Relaxed structures: Bi2OS2

The amount of P in a sheet of Bi2OS2 was varied, by putting it in place of one S atom (1-fold site) in cells of 20 and 10 atoms. In each cell the atoms and the in-plane lattice relaxed.

A sheet of Bi2OS2, relaxed in r2SCAN (VASP):
10
Lattice="0 -3.9499 0 3.9499 0 0 0 0 24.0287" pbc="T T F"
S 0 -1.975 6.494
Bi 1.975 0 6.888
S 1.975 0 9.38
Bi 0 -1.975 10.754
O 1.975 -1.975 12.014
O 0 0 12.014
Bi 1.975 0 13.275
S 0 -1.975 14.649
Bi 0 -1.975 17.141
S 1.975 0 17.535

A sheet of Bi2OS2, relaxed in PBEsol (GPAW):
10
Lattice="0 -3.9191 0 3.9191 0 0 0 0 24.0287" pbc="T T F"
S 0 -1.96 6.532
Bi 1.96 0 6.935
S 1.96 0 9.429
Bi 0 -1.96 10.748
O 1.96 -1.96 12.014
O 0 0 12.014
Bi 1.96 0 13.281
S 0 -1.96 14.6
Bi 0 -1.96 17.093
S 1.96 0 17.497

A sheet of Bi2OS2, relaxed in LAK (VASP):
10
Lattice="0 -3.9943 0 3.9943 0 0 0 0 24.0287" pbc="T T F"
S 0 -1.997 6.372
Bi 1.997 0 6.799
S 1.997 0 9.313
Bi 0 -1.997 10.757
O 1.997 -1.997 12.014
O 0 0 12.014
Bi 1.997 0 13.272
S 0 -1.997 14.716
Bi 0 -1.997 17.23
S 1.997 0 17.656

A sheet of Bi2OS2, relaxed in LDA (CP2K):
10
Lattice="0 -3.9131 0 3.9131 0 0 0 0 24.0287" pbc="T T F"
S 0 -1.957 6.593
Bi 1.957 0 6.978
S 1.957 0 9.46
Bi 0 -1.957 10.74
O 1.957 -1.957 12.014
O 0 0 12.014
Bi 1.957 0 13.289
S 0 -1.957 14.568
Bi 0 -1.957 17.051
S 1.957 0 17.436

P substituting for S (1-fold site) in a sheet of Bi2OS2, 12.5% P, relaxed in r2SCAN (VASP):
20
Lattice="3.9324 3.9324 0 -3.9324 3.9324 0 0 0 24.0287" pbc="T T F"
S 0 1.966 6.369
S 0 5.899 6.369
Bi -1.966 3.932 6.874
Bi 1.966 3.932 6.858
S 1.966 3.932 9.349
P -1.966 3.932 9.444
Bi 0 1.966 10.718
Bi 0 5.899 10.718
O 1.966 1.977 12.017
O 0.01 3.932 12.017
O 3.922 3.932 12.017
O 1.966 5.888 12.017
Bi -1.966 3.932 13.261
Bi 1.966 3.932 13.272
S 0 1.966 14.684
S 0 5.899 14.684
Bi 0 1.966 17.169
Bi 0 5.899 17.169
S -1.966 3.932 17.64
S 1.966 3.932 17.641

P substituting for S (1-fold site) in a sheet of Bi2OS2, 12.5% P, relaxed in PBEsol (GPAW):
20
Lattice="3.9001 3.9001 0 -3.9001 3.9001 0 0 0 24.0287" pbc="T T F"
S 0 1.95 6.404
S 0 5.85 6.404
Bi -1.95 3.9 6.925
Bi 1.95 3.9 6.908
S 1.95 3.9 9.402
P -1.95 3.9 9.496
Bi 0 1.95 10.708
Bi 0 5.85 10.708
O 1.95 1.959 12.014
O 0.009 3.9 12.014
O 3.891 3.9 12.014
O 1.95 5.841 12.014
Bi -1.95 3.9 13.265
Bi 1.95 3.9 13.275
S 0 1.95 14.634
S 0 5.85 14.634
Bi 0 1.95 17.121
Bi 0 5.85 17.121
S -1.95 3.9 17.615
S 1.95 3.9 17.613

P substituting for S (1-fold site) in a sheet of Bi2OS2, 12.5% P, relaxed in LAK (VASP):
20
Lattice="3.9816 3.9816 0 -3.9816 3.9816 0 0 0 24.0287" pbc="T T F"
S 0 1.991 6.255
S 0 5.972 6.255
Bi -1.991 3.982 6.775
Bi 1.991 3.982 6.763
S 1.991 3.982 9.271
P -1.991 3.982 9.378
Bi 0 1.991 10.734
Bi 0 5.972 10.734
O 1.991 2.002 12.022
O 0.011 3.982 12.022
O 3.971 3.982 12.022
O 1.991 5.962 12.022
Bi -1.991 3.982 13.268
Bi 1.991 3.982 13.278
S 0 1.991 14.747
S 0 5.972 14.747
Bi 0 1.991 17.256
Bi 0 5.972 17.256
S -1.991 3.982 17.741
S 1.991 3.982 17.74

P substituting for S (1-fold site) in a sheet of Bi2OS2, 12.5% P, relaxed in LDA (CP2K):
20
Lattice="3.8948 3.8948 0 -3.8948 3.8948 0 0 0 24.0287" pbc="T T F"
S 0 1.947 6.451
S 0 5.842 6.451
Bi 1.947 3.895 6.948
Bi -1.947 3.895 6.963
S 1.947 3.895 9.433
P -1.947 3.895 9.51
Bi 0 1.947 10.705
Bi 0 5.842 10.705
O 1.947 1.955 12.018
O 0.008 3.895 12.018
O 3.887 3.895 12.018
O 1.947 5.834 12.018
Bi -1.947 3.895 13.278
Bi 1.947 3.895 13.283
S 0 1.947 14.605
S 0 5.842 14.605
Bi 0 1.947 17.082
Bi 0 5.842 17.082
S -1.947 3.895 17.555
S 1.947 3.895 17.559
